Relaxed structures: BaSrTi2O6

Shear strain was applied to BaSrTi2O6 between [110] and [001]. The strain is the decrease of the right angle between them, in hundredths of a radian. Only the atoms relaxed in the strained cells.

BaSrTi2O6 (Fm-3m), +1.5% shear strain between [110] and [001], relaxed in PBE (Quantum ESPRESSO):
{"group": "C2/m", "cell": {"a": 9.692, "b": 5.635, "c": 5.636, "beta": 124.69}, "sites": [["Ba", "2a", 0, 0, 0], ["O", "2b", 0, 0.5, 0], ["O", "2c", 0, 0, 0.5], ["O", "4e", 0.25, 0.25, 0], ["O", "4f", 0.25, 0.25, 0.5], ["Sr", "2d", 0, 0.5, 0.5], ["Ti", "4i", 0.25, 0.5, 0.25]]}

BaSrTi2O6 (Fm-3m), +3% shear strain between [110] and [001], relaxed in PBE (Quantum ESPRESSO):
{"group": "C2/m", "cell": {"a": 9.623, "b": 5.635, "c": 5.636, "beta": 124.11}, "sites": [["Ba", "2a", 0, 0, 0], ["O", "2b", 0, 0.5, 0], ["O", "2c", 0, 0, 0.5], ["O", "4e", 0.25, 0.25, 0], ["O", "4f", 0.25, 0.25, 0.5], ["Sr", "2d", 0, 0.5, 0.5], ["Ti", "4i", 0.25, 0, 0.7499]]}

BaSrTi2O6 (Fm-3m), +4.5% shear strain between [110] and [001], relaxed in PBE (Quantum ESPRESSO):
{"group": "C2/m", "cell": {"a": 9.554, "b": 5.635, "c": 5.637, "beta": 123.54}, "sites": [["Ba", "2a", 0, 0, 0], ["O", "2b", 0, 0.5, 0], ["O", "2c", 0, 0, 0.5], ["O", "4e", 0.25, 0.25, 0], ["O", "4f", 0.25, 0.25, 0.5], ["Sr", "2d", 0, 0.5, 0.5], ["Ti", "4i", 0.25, 0, 0.7499]]}
